Cs4TeSeO8 (Cmmm)

This crystal was derived from Rb2TeO4 (I4/mmm) by replacing Rb by Cs, then replacing 50% of the Te by Se in an ordered pattern.

Method
r2SCAN: meta-GGA DFT (VASP), gave the structure
HSE06: hybrid DFT (VASP), at the r2SCAN geometry
PBEsol: plane-wave DFT (VASP), relaxed for itself

Computing times, on virtual CPUs of a shared AMD EPYC server
Method | k-points | One run
r2SCAN (VASP) | 5×4×5 | not given
r2SCAN (GPAW) | 5×4×5 | 27 min on 8 CPUs
PBEsol (VASP) | 5×4×5 | not given
TASK (VASP) | 5×4×5 | not given
LAK (VASP) | 5×4×5 | not given
HSE06 (VASP) | 3×3×3 | not given
One run is the wall time to compute the 14-atom cell from scratch, at fixed geometry with those k-points, plus any analysis of its bands, orbitals and charges, which differs between methods.

A machine-learned potential finds that this structure, once disturbed, distorts and gains at least 302 meV per atom. Spin-orbit coupling is left out of the properties listed below, though the crystal holds Te.

Structure
{"space_group": "Cmmm (No. 65)", "abc_angstrom": [5.684, 15.411, 5.685], "angles": [90, 90, 90], "sites": [["O", "8o", 0.2467, 0, 0.2461], ["O", "4j", 0, 0.3799, 0.5], ["O", "4i", 0, 0.1097, 0], ["Cs", "4j", 0, 0.1557, 0.5], ["Cs", "4i", 0, 0.3452, 0], ["Se", "2a", 0, 0, 0], ["Te", "2c", 0, 0.5, 0.5]]}

Cs has 8 O at 2.89 to 3.13 Å; Te has 6 O at 1.85 to 2.04 Å; Se has 6 O at 1.69 to 1.98 Å.

Properties
Band gap (eV): r2SCAN gives 0.73, HSE06 gives 1.80, PBEsol gives 0.32
Formation energy (eV/atom): r2SCAN gives −1.248, PBEsol gives −1.215
Volume per atom (Å³): r2SCAN gives 17.79, PBEsol gives 17.55
Harmonic-mean electron mass (m_e): r2SCAN gives 0.696, PBEsol gives 0.626

In r2SCAN the gap is direct in this ordered cell; the valence edge is mainly O p. The machine-learned potential MACE-MPA-0 has no result, as it relaxes the crystal to another structure.